Relaxed structures from a DFT study of interstitial F in GeAsSe (Pnna)

They can include metastable forms and reference structures, such as a clean host or a free molecule. Learned potentials proposed many of the starting structures, and made any amorphous part.

A periodic cell (As16FGe16Se16, charge -1), relaxed in r2SCAN+rVV10:
49
Lattice="10.1717 0 0 0 10.1885 0 0 0 11.9088" pbc="T T T"
F 9.661 1.25 1.438
Se 2.42 1.51 1.391
Se 6.829 1.758 1.383
Se 0.547 8.487 1.395
Se 5.424 8.574 1.403
As 9.796 4.287 1.518
As 8.046 5.989 1.583
As 4.728 4.226 1.701
As 2.981 5.942 1.669
Ge 8.771 2.381 2.694
Ge 1.308 0.021 2.853
Ge 6.302 0.019 2.877
Ge 9.172 7.652 2.99
Ge 3.678 2.523 3.113
Ge 4.046 7.621 3.095
Ge 1.249 5.07 3.204
Ge 6.447 5.08 3.258
As 9.782 0.934 4.427
As 8.06 9.339 4.381
As 2.929 9.29 4.502
As 4.704 0.833 4.584
Se 7.436 3.495 4.622
Se 2.138 3.457 4.686
Se 0.323 6.644 4.709
Se 5.518 6.694 4.724
Se 4.805 3.599 7.241
Se 9.811 3.559 7.252
Se 7.987 6.735 7.311
Se 2.964 6.753 7.265
As 2.17 0.936 7.472
As 7.279 0.934 7.532
As 0.417 9.365 7.47
As 5.544 9.35 7.535
Ge 3.857 5.15 8.75
Ge 8.919 5.133 8.765
Ge 1.078 2.618 8.905
Ge 6.162 2.614 8.934
Ge 1.526 7.707 8.909
Ge 6.629 7.71 9.013
Ge 3.829 0.068 9.083
Ge 8.959 0.066 9.124
As 2.159 4.304 10.349
As 0.422 6.039 10.333
As 7.238 4.286 10.386
As 5.494 6.02 10.391
Se 4.676 1.704 10.56
Se 9.885 1.664 10.589
Se 2.918 8.681 10.588
Se 8.069 8.677 10.649

A periodic cell (As16FGe16Se16, charge +1), relaxed in r2SCAN+rVV10:
49
Lattice="10.1717 0 0 0 10.1885 0 0 0 11.9088" pbc="T T T"
F 4.93 3.831 0.447
Se 2.209 1.539 1.31
Se 7.115 1.618 1.345
Se 0.483 8.484 1.263
Se 5.426 8.53 1.325
As 8.062 5.886 1.449
As 9.787 4.12 1.515
As 2.865 5.987 1.592
As 4.567 4.317 2.101
Ge 1.261 10.127 2.788
Ge 6.308 10.145 2.817
Ge 9.131 7.607 2.878
Ge 8.638 2.486 2.951
Ge 4.017 7.638 3.013
Ge 3.486 2.361 3.118
Ge 1.188 5.045 3.174
Ge 6.592 5.186 3.291
As 8.027 9.246 4.345
As 9.755 0.828 4.385
As 4.669 0.769 4.525
As 2.87 9.238 4.467
Se 0.249 6.622 4.633
Se 2.116 3.477 4.691
Se 7.342 3.497 4.705
Se 5.415 6.65 4.7
Se 4.721 3.47 7.242
Se 2.833 6.598 7.217
Se 7.994 6.63 7.233
Se 9.809 3.417 7.292
As 5.53 9.297 7.437
As 2.136 0.866 7.518
As 7.267 0.881 7.494
As 0.379 9.303 7.486
Ge 8.876 5.037 8.732
Ge 3.798 5.061 8.727
Ge 6.121 2.522 8.922
Ge 1.475 7.616 8.89
Ge 6.582 7.614 8.88
Ge 1.049 2.512 8.992
Ge 3.842 10.136 9.041
Ge 8.903 10.176 9.119
As 7.185 4.227 10.332
As 0.362 5.955 10.314
As 5.457 5.974 10.311
As 2.127 4.242 10.37
Se 2.951 8.531 10.526
Se 4.696 1.538 10.55
Se 9.781 1.569 10.643
Se 7.97 8.569 10.569

A periodic cell (As16FGe16Se16, atomic moments summing to 0.6 μB), relaxed in r2SCAN+rVV10:
49
Lattice="10.1717 0 0 0 10.1885 0 0 0 11.9088" pbc="T T T"
F 9.414 1.068 1.433
Se 2.33 1.568 1.427
Se 6.743 1.878 1.409
Se 0.61 8.439 1.367
Se 5.429 8.591 1.355
As 9.826 4.242 1.491
As 8.049 5.936 1.538
As 2.998 5.913 1.625
As 4.767 4.164 1.835
Ge 8.802 2.36 2.699
Ge 6.287 0.013 2.855
Ge 9.171 7.625 2.925
Ge 1.313 10.165 2.858
Ge 4.072 7.602 3.056
Ge 3.608 2.501 3.19
Ge 1.255 5.062 3.193
Ge 6.515 5.094 3.297
As 8.057 9.316 4.329
As 9.794 0.9 4.426
As 2.932 9.24 4.489
As 4.687 0.792 4.578
Se 7.446 3.451 4.625
Se 2.123 3.496 4.747
Se 0.281 6.627 4.678
Se 5.538 6.702 4.718
Se 4.828 3.623 7.226
Se 2.945 6.753 7.241
Se 9.811 3.575 7.267
Se 8.002 6.765 7.341
As 2.172 0.952 7.47
As 7.306 0.958 7.547
As 0.415 9.384 7.483
As 5.572 9.373 7.539
Ge 3.869 5.174 8.729
Ge 8.929 5.152 8.785
Ge 1.091 2.636 8.905
Ge 6.173 2.641 8.928
Ge 1.536 7.72 8.898
Ge 6.639 7.742 9.042
Ge 3.843 0.086 9.066
Ge 8.974 0.091 9.152
As 2.18 4.325 10.331
As 0.441 6.06 10.336
As 7.236 4.306 10.39
As 5.487 6.035 10.396
Se 4.668 1.737 10.538
Se 9.906 1.698 10.603
Se 2.944 8.687 10.563
Se 8.073 8.717 10.686

A periodic cell (As16FGe16Se16, charge +1), relaxed in r2SCAN+rVV10:
49
Lattice="10.1717 0 0 0 10.1885 0 0 0 11.9088" pbc="T T T"
Se 2.125 1.591 1.319
Se 0.359 8.566 1.268
Se 5.457 8.585 1.3
Se 7.217 1.579 1.372
As 2.945 5.882 1.542
As 8.027 5.886 1.512
As 4.706 4.166 1.553
As 9.787 4.167 1.597
Ge 1.23 10.162 2.783
Ge 6.323 10.156 2.84
Ge 4.018 7.608 2.928
Ge 9.09 7.604 2.909
Ge 3.576 2.52 2.974
Ge 8.649 2.527 3.022
Ge 1.265 5.073 3.189
Ge 6.348 5.077 3.155
As 4.626 0.838 4.417
As 9.739 0.828 4.412
As 8.001 9.239 4.392
As 2.888 9.255 4.371
Se 0.292 6.683 4.623
Se 5.42 6.68 4.617
Se 2.227 3.506 4.669
Se 7.257 3.525 4.68
Se 9.882 3.629 7.117
Se 2.771 6.597 7.139
As 2.177 0.942 7.442
As 7.136 0.905 7.396
Se 7.653 6.439 7.437
As 5.44 9.3 7.412
As 0.407 9.367 7.383
Se 4.903 3.721 7.504
Ge 1.091 2.683 8.768
Ge 8.921 4.986 8.792
Ge 1.426 7.638 8.782
Ge 3.698 5.255 8.851
Ge 8.822 10.18 8.907
Ge 3.834 0.054 9.026
Ge 6.198 2.459 9.046
Ge 6.45 7.745 9.034
As 0.321 6.072 10.323
Se 9.65 1.736 10.405
As 2.029 4.279 10.383
Se 2.938 8.553 10.45
As 7.867 3.51 10.496
F 6.032 4.971 10.549
Se 8.026 8.677 10.546
Se 4.683 1.568 10.634
As 4.884 6.569 10.559

A periodic cell (As16FGe16Se16, charge +1), relaxed in r2SCAN+rVV10:
49
Lattice="10.1717 0 0 0 10.1885 0 0 0 11.9088" pbc="T T T"
Se 7.262 1.574 1.344
Se 5.439 8.569 1.335
Se 2.15 1.545 1.398
Se 0.395 8.531 1.374
As 4.688 4.185 1.633
As 9.804 4.203 1.616
As 2.953 5.933 1.617
As 8.042 5.909 1.597
Ge 6.346 10.169 2.824
Ge 1.274 10.133 2.879
Ge 3.576 2.512 3.042
Ge 8.693 2.514 3.005
Ge 4.042 7.615 3.014
Ge 9.11 7.605 3.012
Ge 1.276 5.088 3.232
Ge 6.362 5.063 3.213
As 8.001 9.278 4.425
As 9.757 0.842 4.453
As 4.7 0.853 4.467
As 2.955 9.269 4.461
Se 2.193 3.5 4.715
Se 7.292 3.47 4.682
Se 0.321 6.662 4.711
Se 5.464 6.683 4.68
Se 2.85 6.678 7.199
Se 4.772 3.494 7.269
Se 9.739 3.53 7.255
Se 7.876 6.674 7.292
As 2.151 0.861 7.469
As 0.36 9.329 7.461
As 7.235 0.905 7.592
As 5.497 9.334 7.554
Ge 4.021 5.234 8.625
Ge 8.799 5.106 8.769
Ge 0.928 2.439 8.856
Ge 1.481 7.704 8.895
Ge 6.109 2.556 9.035
Ge 6.585 7.691 9.018
Ge 3.804 0.033 9.133
Ge 8.917 0.003 9.163
As 1.995 4.414 9.863
As 0.293 6.086 10.328
As 7.184 4.264 10.448
As 5.448 6.013 10.437
Se 4.615 1.654 10.644
Se 2.891 8.595 10.583
Se 9.808 1.637 10.655
Se 8.084 8.563 10.661
F 2.413 3.854 11.49

A periodic cell (As16FGe16Se16, charge -1), relaxed in r2SCAN+rVV10:
49
Lattice="10.1717 0 0 0 10.1885 0 0 0 11.9088" pbc="T T T"
Se 7.475 1.567 1.322
Se 0.313 8.559 1.338
Se 1.785 1.722 1.353
Se 5.62 8.437 1.353
F 4.595 1.079 1.531
As 4.698 4.21 1.507
As 2.954 5.928 1.554
As 8.03 5.906 1.615
As 9.802 4.211 1.654
Ge 6.256 0.093 2.725
Ge 3.628 2.373 2.757
Ge 1.2 10.17 2.824
Ge 4.078 7.604 2.949
Ge 9.071 7.62 3.018
Ge 8.758 2.506 3.068
Ge 6.325 5.026 3.178
Ge 1.322 5.076 3.221
As 2.935 9.274 4.344
As 4.642 0.885 4.449
As 7.92 9.287 4.388
As 9.736 0.774 4.511
Se 2.307 3.491 4.606
Se 7.232 3.431 4.668
Se 5.387 6.597 4.674
Se 0.379 6.706 4.66
Se 4.684 3.509 7.244
Se 9.877 3.563 7.223
Se 8.018 6.716 7.214
Se 2.869 6.694 7.268
As 7.243 0.916 7.421
As 5.49 9.346 7.449
As 2.186 0.926 7.507
As 0.446 9.349 7.509
Ge 3.807 5.109 8.742
Ge 8.916 5.125 8.709
Ge 1.056 2.586 8.928
Ge 6.138 2.566 8.885
Ge 6.586 7.664 8.868
Ge 8.882 0.033 9.049
Ge 1.513 7.68 8.966
Ge 3.846 0.021 9.103
As 7.223 4.266 10.304
As 5.49 6.002 10.308
As 2.122 4.275 10.368
As 0.373 6.002 10.352
Se 9.732 1.662 10.537
Se 7.98 8.63 10.546
Se 4.788 1.598 10.58
Se 2.958 8.618 10.613

A periodic cell (As16FGe16Se16, charge -1), relaxed in r2SCAN+rVV10:
49
Lattice="10.1717 0 0 0 10.1885 0 0 0 11.9088" pbc="T T T"
Se 7.562 1.421 1.298
Se 5.551 8.497 1.343
F 4.662 1.351 1.439
Se 1.765 1.691 1.352
Se 0.345 8.534 1.392
As 4.636 4.301 1.475
As 8.048 5.925 1.6
As 2.897 6.007 1.572
As 9.799 4.21 1.66
Ge 3.653 2.395 2.685
Ge 6.348 0.029 2.777
Ge 1.197 10.179 2.875
Ge 8.744 2.487 3.039
Ge 4.05 7.649 2.976
Ge 6.304 5.061 3.122
Ge 9.089 7.604 3.055
Ge 1.315 5.074 3.243
As 4.68 0.932 4.397
As 2.957 9.33 4.384
As 7.958 9.278 4.445
As 9.744 0.818 4.553
Se 7.173 3.419 4.586
Se 2.303 3.481 4.598
Se 5.391 6.612 4.657
Se 0.351 6.663 4.707
Se 4.702 3.555 7.227
Se 9.824 3.587 7.208
Se 2.866 6.712 7.248
Se 7.984 6.726 7.223
As 5.46 9.355 7.431
As 2.156 0.933 7.485
As 7.208 0.93 7.452
As 0.42 9.35 7.476
Ge 3.798 5.133 8.728
Ge 8.883 5.139 8.719
Ge 1.038 2.614 8.887
Ge 6.122 2.609 8.894
Ge 1.504 7.699 8.94
Ge 6.571 7.703 8.872
Ge 8.889 0.06 9.04
Ge 3.832 0.063 9.081
As 2.112 4.282 10.344
As 7.203 4.295 10.338
As 0.37 6.019 10.329
As 5.47 6.036 10.299
Se 9.752 1.686 10.524
Se 7.983 8.666 10.54
Se 4.745 1.65 10.567
Se 2.936 8.658 10.585

A periodic cell (As32FGe32Se32, charge -1), relaxed in r2SCAN+rVV10:
97
Lattice="10.1717 10.1885 0 10.1717 -10.1885 0 10.1717 0 -11.9088" pbc="T T T"
Se 15.624 -1.61 -10.561
Se 20.712 -1.62 -10.589
Se 25.745 -1.636 -10.564
Se 12.561 1.493 -10.577
Se 17.441 1.569 -10.57
Se 22.552 1.561 -10.556
Se 27.169 1.733 -10.571
F 19.816 -8.97 -10.493
Se 20.866 8.47 -10.539
As 19.921 -5.932 -10.439
As 18.163 -4.226 -10.351
As 14.862 -5.99 -10.29
As 23.287 -4.279 -10.333
As 13.126 -4.225 -10.282
As 14.891 4.202 -10.314
As 19.971 4.21 -10.319
As 18.225 5.958 -10.338
Ge 18.922 -7.845 -9.248
Ge 11.468 0.003 -9.093
Ge 16.536 -0.022 -9.075
Ge 21.613 -0.03 -9.093
Ge 26.635 -0.007 -9.092
Ge 14.235 -2.561 -8.866
Ge 19.295 -2.583 -8.927
Ge 24.348 -2.597 -8.894
Ge 13.837 2.512 -8.881
Ge 18.854 2.536 -8.915
Ge 23.948 2.52 -8.872
Ge 19.339 7.636 -8.925
Ge 21.575 -5.166 -8.777
Ge 16.572 -5.168 -8.69
Ge 16.551 5.106 -8.728
Ge 21.622 5.096 -8.697
As 8.043 -0.855 -7.552
As 13.141 -0.875 -7.459
As 18.221 -0.897 -7.493
As 23.243 -0.927 -7.467
As 9.77 0.905 -7.517
As 19.952 0.863 -7.495
As 24.993 0.814 -7.438
As 14.908 0.85 -7.431
Se 17.565 -6.746 -7.324
Se 20.706 -3.554 -7.275
Se 12.331 3.449 -7.28
Se 10.498 -3.53 -7.199
Se 15.676 -3.522 -7.235
Se 17.455 3.504 -7.25
Se 22.515 3.483 -7.225
Se 15.618 6.673 -7.229
Se 14.911 -6.663 -4.668
Se 13.094 -3.484 -4.662
Se 14.888 3.524 -4.665
Se 19.963 3.533 -4.684
Se 7.964 -3.489 -4.63
Se 18.157 -3.483 -4.627
Se 9.778 3.501 -4.648
Se 13.064 6.692 -4.645
As 5.483 -0.864 -4.393
As 10.541 -0.867 -4.422
As 15.658 -0.874 -4.407
As 20.738 -0.869 -4.418
As 7.229 0.882 -4.409
As 12.281 0.884 -4.443
As 17.39 0.883 -4.41
As 22.485 0.878 -4.43
Ge 8.888 -5.09 -3.162
Ge 13.988 -5.082 -3.175
Ge 8.893 5.105 -3.156
Ge 13.977 5.104 -3.161
Ge 11.213 -7.616 -3.028
Ge 6.57 -2.531 -2.953
Ge 11.659 -2.539 -3.012
Ge 16.761 -2.519 -2.952
Ge 6.135 2.571 -2.994
Ge 11.211 2.562 -2.99
Ge 16.288 2.562 -2.992
Ge 11.665 7.663 -2.979
Ge 3.81 0.033 -2.806
Ge 8.896 0.015 -2.794
Ge 13.959 0.016 -2.844
Ge 19.08 0.031 -2.812
As 12.305 -5.947 -1.583
As 10.562 -4.199 -1.575
As 15.643 -4.201 -1.555
As 7.218 4.243 -1.552
As 12.308 4.234 -1.553
As 17.388 4.226 -1.551
As 10.566 5.985 -1.562
As 15.639 5.973 -1.547
Se 14.823 1.631 -1.357
Se 9.844 -8.57 -1.348
Se 2.906 -1.562 -1.32
Se 7.989 -1.572 -1.299
Se 13.059 -1.569 -1.344
Se 18.172 -1.544 -1.3
Se 4.722 1.627 -1.32
Se 9.815 1.606 -1.307

A periodic cell (As32FGe32Se32, charge +1), relaxed in r2SCAN+rVV10:
97
Lattice="10.1717 10.1885 0 10.1717 -10.1885 0 10.1717 0 -11.9088" pbc="T T T"
F 15.114 3.899 -11.429
Se 20.729 8.592 -10.67
Se 20.764 -1.657 -10.566
Se 15.591 -1.581 -10.599
Se 25.787 -1.621 -10.585
Se 12.37 1.602 -10.599
Se 22.537 1.57 -10.598
Se 27.597 1.576 -10.62
Se 17.342 1.645 -10.55
As 14.874 -5.987 -10.362
As 19.93 -5.973 -10.36
As 13.127 -4.245 -10.381
As 18.185 -4.225 -10.367
As 19.969 4.18 -10.374
As 18.239 5.95 -10.424
As 23.176 -4.116 -10.283
As 14.712 4.392 -9.786
Ge 11.432 -0.026 -9.141
Ge 16.502 -0.011 -9.094
Ge 21.621 -0.002 -9.102
Ge 26.693 0.004 -9.115
Ge 18.828 -7.657 -8.951
Ge 19.32 7.659 -8.996
Ge 14.201 -2.574 -8.935
Ge 19.275 -2.56 -8.924
Ge 24.369 -2.476 -8.882
Ge 18.837 2.544 -8.936
Ge 23.934 2.547 -8.933
Ge 16.524 -5.098 -8.751
Ge 13.648 2.402 -8.788
Ge 21.625 5.087 -8.774
Ge 21.522 -5.089 -8.699
Ge 16.761 5.247 -8.606
As 8.039 -0.883 -7.539
As 13.06 -0.933 -7.497
As 18.194 -0.87 -7.507
As 23.281 -0.82 -7.452
As 9.776 0.866 -7.535
As 19.938 0.874 -7.517
As 25.05 0.903 -7.494
As 14.84 0.784 -7.42
Se 17.442 -6.692 -7.274
Se 10.527 -3.492 -7.31
Se 15.621 -3.5 -7.262
Se 22.51 3.497 -7.277
Se 20.635 -3.511 -7.205
Se 12.306 3.53 -7.195
Se 17.51 3.55 -7.203
Se 15.607 6.727 -7.196
Se 14.868 -6.688 -4.67
Se 13.054 -3.494 -4.656
Se 18.165 -3.481 -4.668
Se 9.796 3.49 -4.656
Se 13.04 6.674 -4.652
Se 8 -3.495 -4.639
Se 14.877 3.501 -4.642
Se 19.979 3.496 -4.639
As 5.494 -0.881 -4.432
As 10.553 -0.867 -4.396
As 20.714 -0.864 -4.401
As 15.649 -0.847 -4.409
As 7.227 0.877 -4.422
As 12.298 0.879 -4.397
As 17.398 0.898 -4.398
As 22.469 0.875 -4.419
Ge 8.89 -5.099 -3.156
Ge 13.976 -5.087 -3.179
Ge 8.879 5.095 -3.19
Ge 13.968 5.101 -3.16
Ge 11.225 -7.636 -2.973
Ge 6.578 -2.537 -2.984
Ge 11.658 -2.538 -2.982
Ge 16.748 -2.533 -3.008
Ge 6.113 2.55 -3.005
Ge 11.201 2.554 -2.97
Ge 16.292 2.562 -2.969
Ge 11.645 7.651 -2.986
Ge 3.814 -0.016 -2.843
Ge 8.884 0.014 -2.796
Ge 13.977 0.013 -2.798
Ge 19.063 0.023 -2.788
As 12.317 -5.949 -1.557
As 10.561 -4.213 -1.564
As 15.647 -4.195 -1.594
As 7.213 4.234 -1.59
As 12.292 4.24 -1.555
As 10.537 5.977 -1.581
As 15.636 5.989 -1.565
As 17.382 4.243 -1.549
Se 4.706 1.57 -1.354
Se 9.806 -8.575 -1.299
Se 2.909 -1.595 -1.339
Se 7.976 -1.579 -1.312
Se 13.075 -1.587 -1.318
Se 18.136 -1.574 -1.322
Se 9.781 1.61 -1.304
Se 14.872 1.612 -1.307

A periodic cell (As32FGe32Se32, atomic moments summing to 0.6 μB), relaxed in r2SCAN+rVV10:
97
Lattice="10.1717 10.1885 0 10.1717 -10.1885 0 10.1717 0 -11.9088" pbc="T T T"
Se 15.63 -1.651 -10.558
Se 20.725 -1.63 -10.604
Se 25.718 -1.588 -10.59
Se 12.475 1.493 -10.589
Se 17.443 1.545 -10.593
F 19.599 -9.129 -10.536
As 19.953 -5.965 -10.451
Se 22.562 1.569 -10.533
Se 27.07 1.842 -10.495
Se 20.906 8.412 -10.532
As 18.181 -4.257 -10.353
As 18.214 5.943 -10.368
As 23.295 -4.288 -10.348
As 13.101 -4.226 -10.29
As 14.885 4.176 -10.336
As 19.961 4.196 -10.34
As 14.859 -6.014 -10.139
Ge 18.968 -7.881 -9.269
Ge 11.501 -0.051 -9.081
Ge 16.549 -0.043 -9.091
Ge 21.601 -0.039 -9.095
Ge 26.608 -0.016 -9.071
Ge 14.24 -2.58 -8.856
Ge 19.306 -2.589 -8.941
Ge 24.352 -2.599 -8.911
Ge 13.809 2.492 -8.908
Ge 18.844 2.52 -8.932
Ge 19.319 7.612 -8.943
Ge 21.593 -5.175 -8.777
Ge 23.88 2.504 -8.777
Ge 16.545 5.088 -8.752
Ge 21.581 5.1 -8.695
Ge 16.622 -5.143 -8.642
As 8.042 -0.862 -7.568
As 23.223 -0.953 -7.473
As 18.225 -0.915 -7.498
As 9.799 0.878 -7.531
As 14.923 0.853 -7.459
As 19.943 0.854 -7.5
As 13.168 -0.884 -7.439
As 24.972 0.784 -7.406
Se 17.537 -6.829 -7.344
Se 20.698 -3.575 -7.28
Se 12.342 3.44 -7.28
Se 17.447 3.494 -7.266
Se 15.637 6.68 -7.261
Se 10.454 -3.534 -7.189
Se 15.677 -3.533 -7.199
Se 22.443 3.508 -7.176
Se 14.918 -6.648 -4.658
Se 13.089 -3.478 -4.655
Se 14.898 3.529 -4.678
Se 19.939 3.54 -4.68
Se 7.936 -3.494 -4.607
Se 18.174 -3.467 -4.599
Se 9.777 3.513 -4.642
Se 13.065 6.687 -4.644
As 5.475 -0.868 -4.376
As 10.526 -0.877 -4.402
As 15.655 -0.884 -4.387
As 20.731 -0.869 -4.404
As 7.222 0.873 -4.38
As 12.274 0.867 -4.431
As 17.389 0.871 -4.4
As 22.483 0.873 -4.431
Ge 13.995 -5.068 -3.165
Ge 13.986 5.101 -3.166
Ge 8.883 -5.086 -3.147
Ge 8.893 5.104 -3.133
Ge 11.211 -7.61 -3.044
Ge 11.659 -2.539 -2.998
Ge 6.132 2.576 -2.979
Ge 11.205 2.555 -2.99
Ge 16.29 2.563 -3.001
Ge 11.666 7.657 -2.978
Ge 6.558 -2.527 -2.923
Ge 16.762 -2.516 -2.926
Ge 3.801 0.036 -2.8
Ge 8.892 0.011 -2.769
Ge 13.959 0.016 -2.83
Ge 19.081 0.035 -2.796
As 12.311 -5.959 -1.586
As 10.57 -4.208 -1.567
As 12.315 4.225 -1.561
As 10.578 5.98 -1.551
As 15.651 -4.206 -1.534
As 7.224 4.234 -1.525
As 17.385 4.212 -1.542
As 15.634 5.959 -1.528
Se 14.821 1.649 -1.356
Se 9.857 -8.556 -1.348
Se 2.906 -1.569 -1.319
Se 7.985 -1.573 -1.272
Se 13.044 -1.554 -1.325
Se 18.174 -1.534 -1.278
Se 4.704 1.635 -1.316
Se 9.82 1.608 -1.294

A periodic cell (As32FGe32Se32, charge -1), relaxed in r2SCAN+rVV10:
97
Lattice="10.1717 10.1885 0 10.1717 -10.1885 0 10.1717 0 -11.9088" pbc="T T T"
Se 25.787 -1.615 -10.58
Se 17.717 1.449 -10.597
Se 27.641 1.554 -10.557
Se 11.944 1.697 -10.572
Se 20.67 8.538 -10.552
Se 15.754 -1.706 -10.548
Se 20.71 -1.61 -10.536
F 14.813 1.301 -10.466
Se 22.519 1.57 -10.549
As 14.803 4.277 -10.436
As 14.879 -5.978 -10.316
As 19.954 -5.988 -10.287
As 13.134 -4.229 -10.332
As 18.211 -4.231 -10.281
As 23.23 -4.2 -10.336
As 19.98 4.2 -10.297
As 18.204 5.907 -10.334
Ge 13.828 2.363 -9.226
Ge 11.382 -0.019 -9.079
Ge 16.544 0.018 -9.113
Ge 26.696 -0.027 -9.088
Ge 21.617 -0.02 -9.048
Ge 18.867 -7.673 -8.877
Ge 14.251 -2.554 -8.92
Ge 19.308 -2.564 -8.852
Ge 24.375 -2.572 -8.909
Ge 18.928 2.498 -8.875
Ge 23.939 2.541 -8.903
Ge 19.261 7.586 -8.887
Ge 16.479 5.027 -8.79
Ge 21.649 -5.157 -8.676
Ge 16.534 -5.098 -8.698
Ge 21.64 5.107 -8.714
As 7.986 -0.926 -7.466
As 13.135 -0.858 -7.54
As 18.202 -0.877 -7.457
As 23.312 -0.888 -7.469
As 14.858 0.908 -7.511
As 25.043 0.873 -7.483
As 9.737 0.816 -7.434
As 19.98 0.839 -7.403
Se 12.459 3.442 -7.314
Se 17.381 3.423 -7.304
Se 15.627 6.636 -7.272
Se 17.43 -6.714 -7.23
Se 10.524 -3.52 -7.216
Se 15.589 -3.531 -7.201
Se 20.739 -3.528 -7.213
Se 22.543 3.506 -7.232
Se 14.875 -6.657 -4.673
Se 9.819 3.531 -4.667
Se 19.959 3.519 -4.657
Se 7.972 -3.497 -4.63
Se 13.055 -3.488 -4.62
Se 18.173 -3.477 -4.648
Se 14.866 3.501 -4.641
Se 13.07 6.704 -4.621
As 5.481 -0.868 -4.405
As 10.567 -0.861 -4.391
As 15.627 -0.867 -4.41
As 20.738 -0.874 -4.398
As 7.223 0.884 -4.425
As 12.316 0.884 -4.414
As 17.364 0.885 -4.43
As 22.471 0.883 -4.411
Ge 13.974 -5.09 -3.151
Ge 8.897 5.107 -3.167
Ge 8.889 -5.085 -3.15
Ge 13.982 5.107 -3.149
Ge 11.199 -7.627 -2.99
Ge 6.575 -2.524 -2.963
Ge 11.652 -2.53 -2.951
Ge 16.742 -2.534 -2.992
Ge 6.121 2.571 -3.015
Ge 11.222 2.575 -3.002
Ge 16.293 2.564 -2.978
Ge 11.671 7.667 -2.947
Ge 3.814 0.033 -2.809
Ge 8.893 0.034 -2.805
Ge 13.975 0.018 -2.791
Ge 19.043 0.018 -2.831
As 15.647 -4.202 -1.561
As 7.218 4.238 -1.571
As 12.302 4.243 -1.553
As 12.296 -5.962 -1.547
As 10.551 -4.211 -1.538
As 17.386 4.241 -1.543
As 10.554 5.986 -1.55
As 15.643 5.992 -1.545
Se 9.742 -8.555 -1.347
Se 7.992 -1.555 -1.31
Se 13.062 -1.563 -1.295
Se 18.147 -1.563 -1.328
Se 2.907 -1.543 -1.297
Se 4.748 1.614 -1.338
Se 9.81 1.632 -1.33
Se 14.885 1.611 -1.302

A periodic cell (As16FGe16Se16, charge -1), relaxed in r2SCAN+rVV10:
49
Lattice="10.1717 0 0 0 10.1885 0 0 0 11.9088" pbc="T T T"
Se 7.221 1.509 1.238
Se 2.183 1.514 1.272
Se 0.372 8.502 1.283
Se 5.445 8.492 1.289
As 4.713 4.147 1.543
As 9.784 4.162 1.499
As 2.97 5.87 1.513
As 8.036 5.889 1.511
Ge 1.274 10.111 2.761
Ge 6.341 10.109 2.755
Ge 3.592 2.469 2.945
Ge 8.665 2.464 2.881
Ge 9.124 7.563 2.947
Ge 4.039 7.559 2.953
Ge 1.277 5.023 3.112
Ge 6.366 5.039 3.141
As 9.766 0.825 4.349
As 4.685 0.804 4.385
As 2.931 9.238 4.375
As 8.023 9.25 4.355
Se 2.176 3.432 4.603
Se 7.315 3.442 4.591
Se 0.372 6.609 4.609
Se 5.442 6.616 4.632
Se 4.803 3.627 7.146
Se 7.974 6.623 7.127
Se 9.873 3.461 7.182
Se 2.936 6.773 7.222
As 5.541 9.327 7.428
As 0.487 9.435 7.364
As 7.247 0.936 7.495
As 2.328 0.865 7.572
Ge 8.913 5.074 8.618
Ge 3.852 5.16 8.674
Ge 1.437 7.711 8.838
Ge 1.141 2.551 8.864
Ge 6.096 2.612 8.876
Ge 6.678 7.689 8.862
Ge 8.988 0.053 9.011
Ge 4.069 10.04 9.329
As 0.371 5.986 10.209
As 2.152 4.299 10.259
As 7.242 4.272 10.264
As 5.527 6.028 10.273
Se 8.316 8.476 10.426
F 5.5 9.328 10.395
Se 9.828 1.667 10.527
Se 4.523 1.909 10.503
Se 2.712 8.582 10.623
